Relaxed structures: HfSn3Se8

Hydrostatic pressure was applied to HfSn3Se8. The atoms and the lattice relaxed at each pressure.

HfSn3Se8 (Cmmm), at 0.5 GPa, relaxed in PBEsol (VASP):
{"group": "Cmmm", "cell": {"a": 10.324, "b": 11.198, "c": 5.189}, "sites": [["Hf", "2c", 0, 0.5, 0.5], ["Se", "4i", 0, 0.1269, 0], ["Se", "4i", 0, 0.3834, 0], ["Se", "8q", 0.229, 0.3779, 0.5], ["Sn", "2d", 0, 0, 0.5], ["Sn", "4e", 0.25, 0.25, 0]]}

HfSn3Se8 (Cmmm), at 1 GPa, relaxed in PBEsol (VASP):
{"group": "Cmmm", "cell": {"a": 10.29, "b": 11.168, "c": 5.181}, "sites": [["Hf", "2c", 0, 0.5, 0.5], ["Se", "4i", 0, 0.1263, 0], ["Se", "4i", 0, 0.3831, 0], ["Se", "8q", 0.2293, 0.3776, 0.5], ["Sn", "2d", 0, 0, 0.5], ["Sn", "4e", 0.25, 0.25, 0]]}

HfSn3Se8 (Cmmm), at 2 GPa, relaxed in PBEsol (VASP):
{"group": "Cmmm", "cell": {"a": 10.239, "b": 11.138, "c": 5.142}, "sites": [["Hf", "2c", 0, 0.5, 0.5], ["Se", "4i", 0, 0.127, 0], ["Se", "4i", 0, 0.383, 0], ["Se", "8q", 0.23, 0.3777, 0.5], ["Sn", "2d", 0, 0, 0.5], ["Sn", "4e", 0.25, 0.25, 0]]}
